Relaxed structures: Ag2GaAlO4

Hydrostatic pressure was applied to Ag2GaAlO4. The atoms and the lattice relaxed at each pressure.

Ag2GaAlO4 (C2/m), at 5 GPa, relaxed in PBEsol (VASP):
{"group": "C2/m", "cell": {"a": 11.687, "b": 2.865, "c": 5.026, "beta": 90.46}, "sites": [["Ag", "4i", 0.2488, 0.5, 0.7506], ["Al", "2b", 0, 0.5, 0], ["Ga", "2c", 0, 0, 0.5], ["O", "4i", 0.0855, 0, 0.8422], ["O", "4i", 0.0876, 0.5, 0.3228]]}

Ag2GaAlO4 (C2/m), at 10 GPa, relaxed in PBEsol (VASP):
{"group": "C2/m", "cell": {"a": 11.566, "b": 2.846, "c": 4.976, "beta": 92.32}, "sites": [["Ag", "4i", 0.2486, 0.5, 0.7503], ["Al", "2b", 0, 0.5, 0], ["Ga", "2c", 0, 0, 0.5], ["O", "4i", 0.0864, 0, 0.8493], ["O", "4i", 0.0886, 0.5, 0.3299]]}

Ag2GaAlO4 (C2/m), at 15 GPa, relaxed in PBEsol (VASP):
{"group": "C2/m", "cell": {"a": 11.474, "b": 2.829, "c": 4.933, "beta": 93.93}, "sites": [["Ag", "4i", 0.2483, 0.5, 0.7501], ["Al", "2b", 0, 0.5, 0], ["Ga", "2c", 0, 0, 0.5], ["O", "4i", 0.0871, 0, 0.8557], ["O", "4i", 0.0894, 0.5, 0.3362]]}

Ag2GaAlO4 (C2/m), at 20 GPa, relaxed in PBEsol (VASP):
{"group": "C2/m", "cell": {"a": 11.401, "b": 2.812, "c": 4.896, "beta": 95.19}, "sites": [["Ag", "4i", 0.2481, 0.5, 0.7499], ["Al", "2b", 0, 0.5, 0], ["Ga", "2c", 0, 0, 0.5], ["O", "4i", 0.0877, 0, 0.8607], ["O", "4i", 0.0901, 0.5, 0.3412]]}
